Relaxed structures: SnGe5C2

Hydrostatic pressure was applied to SnGe5C2. The atoms and the lattice relaxed at each pressure.

SnGe5C2 (Cmm2), relaxed in PBEsol (our DFT code):
{"group": "Cmm2", "cell": {"a": 7.174, "b": 7.444, "c": 5.386}, "sites": [["C", "4e", 0, 0.2383, 0.4928], ["Ge", "2a", 0, 0, 0.6958], ["Ge", "4c", 0.25, 0.25, 0.2928], ["Ge", "4d", 0.2389, 0, 0.016], ["Sn", "2b", 0, 0.5, 0.701]]}

SnGe5C2 (Cmm2), relaxed in WC (GPAW):
{"group": "Cmm2", "cell": {"a": 7.19, "b": 7.456, "c": 5.4}, "sites": [["C", "4e", 0, 0.239, 0.4932], ["Ge", "2a", 0, 0, 0.6959], ["Ge", "4c", 0.25, 0.25, 0.2927], ["Ge", "4d", 0.2392, 0, 0.0156], ["Sn", "2b", 0, 0.5, 0.7011]]}

SnGe5C2 (Cmm2), relaxed in OFR2 (VASP):
{"group": "Cmm2", "cell": {"a": 7.267, "b": 7.408, "c": 5.339}, "sites": [["C", "4e", 0, 0.2384, 0.4925], ["Ge", "2a", 0, 0, 0.7021], ["Ge", "4c", 0.25, 0.25, 0.2904], ["Ge", "4d", 0.24, 0, 0.0134], ["Sn", "2b", 0, 0.5, 0.7053]]}

SnGe5C2 (Cmm2), relaxed in HSE12s (our DFT code):
{"group": "Cmm2", "cell": {"a": 7.296, "b": 7.384, "c": 5.322}, "sites": [["C", "4e", 0, 0.2385, 0.5074], ["Ge", "2a", 0, 0, 0.2978], ["Ge", "4c", 0.25, 0.25, 0.7084], ["Ge", "4d", 0.24, 0, 0.9886], ["Sn", "2b", 0, 0.5, 0.2935]]}

SnGe5C2 (Cmm2), at 2 GPa, relaxed in PBEsol (our DFT code) (doubtful: the cell's symmetry or starting geometry may have kept it from a lower structure):
{"group": "Cmm2", "cell": {"a": 7.11, "b": 7.402, "c": 5.354}, "sites": [["C", "4e", 0, 0.2379, 0.5071], ["Ge", "2a", 0, 0, 0.3046], ["Ge", "4c", 0.25, 0.25, 0.707], ["Ge", "4d", 0.2388, 0, 0.9836], ["Sn", "2b", 0, 0.5, 0.3]]}

SnGe5C2 (Cmm2), at 2 GPa, relaxed in r2SCAN (our DFT code):
{"group": "Cmm2", "cell": {"a": 7.265, "b": 7.372, "c": 5.304}, "sites": [["C", "4e", 0, 0.238, 0.5075], ["Ge", "2a", 0, 0, 0.2978], ["Ge", "4c", 0.25, 0.25, 0.7091], ["Ge", "4d", 0.2398, 0, 0.9875], ["Sn", "2b", 0, 0.5, 0.294]]}

SnGe5C2 (Cmm2), at 2 GPa, relaxed in HSE06 (our DFT code):
{"group": "Cmm2", "cell": {"a": 7.266, "b": 7.353, "c": 5.296}, "sites": [["C", "4e", 0, 0.2383, 0.4925], ["Ge", "2a", 0, 0, 0.7022], ["Ge", "4c", 0.25, 0.25, 0.2917], ["Ge", "4d", 0.2398, 0, 0.0114], ["Sn", "2b", 0, 0.5, 0.7065]]}

SnGe5C2 (Cmm2), at 2 GPa, relaxed in HSE12s (our DFT code):
{"group": "Cmm2", "cell": {"a": 7.246, "b": 7.342, "c": 5.29}, "sites": [["C", "4e", 0, 0.2383, 0.5074], ["Ge", "2a", 0, 0, 0.2983], ["Ge", "4c", 0.25, 0.25, 0.708], ["Ge", "4d", 0.2398, 0, 0.9884], ["Sn", "2b", 0, 0.5, 0.294]]}

SnGe5C2 (Cmm2), at 4 GPa, relaxed in PBEsol (our DFT code) (doubtful: the cell's symmetry or starting geometry may have kept it from a lower structure):
{"group": "Cmm2", "cell": {"a": 7.021, "b": 7.375, "c": 5.334}, "sites": [["C", "4e", 0, 0.2376, 0.4934], ["Ge", "2a", 0, 0, 0.6937], ["Ge", "4c", 0.25, 0.25, 0.2934], ["Ge", "4d", 0.2389, 0, 0.0176], ["Sn", "2b", 0, 0.5, 0.6975]]}

SnGe5C2 (Cmm2), at 4 GPa, relaxed in r2SCAN (our DFT code):
{"group": "Cmm2", "cell": {"a": 7.213, "b": 7.331, "c": 5.273}, "sites": [["C", "4e", 0, 0.2378, 0.4924], ["Ge", "2a", 0, 0, 0.7018], ["Ge", "4c", 0.25, 0.25, 0.2913], ["Ge", "4d", 0.2396, 0, 0.0128], ["Sn", "2b", 0, 0.5, 0.7054]]}

SnGe5C2 (Cmm2), at 4 GPa, relaxed in HSE06 (our DFT code):
{"group": "Cmm2", "cell": {"a": 7.217, "b": 7.313, "c": 5.267}, "sites": [["C", "4e", 0, 0.2381, 0.5075], ["Ge", "2a", 0, 0, 0.2981], ["Ge", "4c", 0.25, 0.25, 0.7079], ["Ge", "4d", 0.2398, 0, 0.9884], ["Sn", "2b", 0, 0.5, 0.2942]]}

SnGe5C2 (Cmm2), at 4 GPa, relaxed in HSE12s (our DFT code):
{"group": "Cmm2", "cell": {"a": 7.196, "b": 7.304, "c": 5.263}, "sites": [["C", "4e", 0, 0.2381, 0.4925], ["Ge", "2a", 0, 0, 0.7013], ["Ge", "4c", 0.25, 0.25, 0.2923], ["Ge", "4d", 0.2397, 0, 0.0119], ["Sn", "2b", 0, 0.5, 0.7053]]}

SnGe5C2 (Cmm2), at 6 GPa, relaxed in PBEsol (our DFT code) (doubtful):
{"group": "Cmm2", "cell": {"a": 6.589, "b": 7.613, "c": 5.374}, "sites": [["C", "4e", 0, 0.235, 0.5002], ["Ge", "2a", 0, 0, 0.3199], ["Ge", "4c", 0.25, 0.25, 0.7067], ["Ge", "4d", 0.2417, 0, 0.9704], ["Sn", "2b", 0, 0.5, 0.3256]]}

SnGe5C2 (Cmm2), at 6 GPa, relaxed in r2SCAN (our DFT code) (doubtful: the cell's symmetry or starting geometry may have kept it from a lower structure):
{"group": "Cmm2", "cell": {"a": 6.654, "b": 7.581, "c": 5.399}, "sites": [["C", "4e", 0, 0.2386, 0.4976], ["Ge", "2a", 0, 0, 0.6779], ["Ge", "4c", 0.25, 0.25, 0.2925], ["Ge", "4d", 0.2363, 0, 0.0285], ["Sn", "2b", 0, 0.5, 0.6848]]}

SnGe5C2 (Cmm2), at 6 GPa, relaxed in HSE06 (our DFT code) (doubtful: the cell's symmetry or starting geometry may have kept it from a lower structure):
{"group": "Cmm2", "cell": {"a": 6.544, "b": 7.644, "c": 5.41}, "sites": [["C", "4e", 0, 0.2374, 0.5001], ["Ge", "2a", 0, 0, 0.3269], ["Ge", "4c", 0.25, 0.25, 0.7061], ["Ge", "4d", 0.2382, 0, 0.9683], ["Sn", "2b", 0, 0.5, 0.3241]]}

SnGe5C2 (Cmm2), at 6 GPa, relaxed in HSE12s (our DFT code) (doubtful: the cell's symmetry or starting geometry may have kept it from a lower structure):
{"group": "Cmm2", "cell": {"a": 6.538, "b": 7.628, "c": 5.403}, "sites": [["C", "4e", 0, 0.237, 0.4996], ["Ge", "2a", 0, 0, 0.6738], ["Ge", "4c", 0.25, 0.25, 0.2942], ["Ge", "4d", 0.2389, 0, 0.0317], ["Sn", "2b", 0, 0.5, 0.6752]]}

SnGe5C2 (Cmm2), at 8 GPa, relaxed in PBEsol (our DFT code):
{"group": "Cmm2", "cell": {"a": 6.487, "b": 7.671, "c": 5.292}, "sites": [["C", "4e", 0, 0.2219, 0.5034], ["Ge", "2a", 0, 0, 0.7017], ["Ge", "4c", 0.25, 0.25, 0.294], ["Ge", "4d", 0.2315, 0.5, 0.0321], ["Sn", "2b", 0, 0.5, 0.6393]]}

SnGe5C2 (Cmm2), at 8 GPa, relaxed in WC (GPAW):
{"group": "Cmm2", "cell": {"a": 6.515, "b": 7.677, "c": 5.31}, "sites": [["C", "4e", 0, 0.2238, 0.5039], ["Ge", "2a", 0, 0, 0.7008], ["Ge", "4c", 0.25, 0.25, 0.2935], ["Ge", "4d", 0.2333, 0.5, 0.031], ["Sn", "2b", 0, 0.5, 0.6424]]}

SnGe5C2 (Cmm2), at 8 GPa, relaxed in OFR2 (VASP):
{"group": "Cmm2", "cell": {"a": 6.581, "b": 7.58, "c": 5.328}, "sites": [["C", "4e", 0, 0.2329, 0.4996], ["Ge", "2a", 0, 0, 0.312], ["Ge", "4c", 0.25, 0.25, 0.7086], ["Ge", "4d", 0.2471, 0, 0.971], ["Sn", "2b", 0, 0.5, 0.3297]]}

SnGe5C2 (Cmm2), at 8 GPa, relaxed in r2SCAN (our DFT code) (doubtful: the cell's symmetry or starting geometry may have kept it from a lower structure):
{"group": "Cmm2", "cell": {"a": 6.61, "b": 7.557, "c": 5.363}, "sites": [["C", "4e", 0, 0.2373, 0.5015], ["Ge", "2a", 0, 0, 0.3208], ["Ge", "4c", 0.25, 0.25, 0.7077], ["Ge", "4d", 0.2381, 0, 0.9713], ["Sn", "2b", 0, 0.5, 0.3182]]}

SnGe5C2 (Cmm2), at 8 GPa, relaxed in HSE06 (our DFT code) (doubtful: the cell's symmetry or starting geometry may have kept it from a lower structure):
{"group": "Cmm2", "cell": {"a": 6.501, "b": 7.627, "c": 5.37}, "sites": [["C", "4e", 0, 0.2351, 0.5009], ["Ge", "2a", 0, 0, 0.6766], ["Ge", "4c", 0.25, 0.25, 0.2936], ["Ge", "4d", 0.2422, 0, 0.0319], ["Sn", "2b", 0, 0.5, 0.6704]]}

SnGe5C2 (Cmm2), at 8 GPa, relaxed in HSE12s (our DFT code) (doubtful: the cell's symmetry or starting geometry may have kept it from a lower structure):
{"group": "Cmm2", "cell": {"a": 6.496, "b": 7.607, "c": 5.367}, "sites": [["C", "4e", 0, 0.2353, 0.5005], ["Ge", "2a", 0, 0, 0.6763], ["Ge", "4c", 0.25, 0.25, 0.294], ["Ge", "4d", 0.2419, 0, 0.0318], ["Sn", "2b", 0, 0.5, 0.6711]]}

SnGe5C2 (Cmm2), at 8 GPa, relaxed in LDA (CP2K):
{"group": "Cmm2", "cell": {"a": 6.501, "b": 7.412, "c": 5.302}, "sites": [["C", "4e", 0, 0.2404, 0.4975], ["Ge", "2a", 0, 0, 0.6725], ["Ge", "4c", 0.25, 0.25, 0.2923], ["Ge", "4d", 0.2324, 0, 0.029], ["Sn", "2b", 0, 0.5, 0.6899]]}
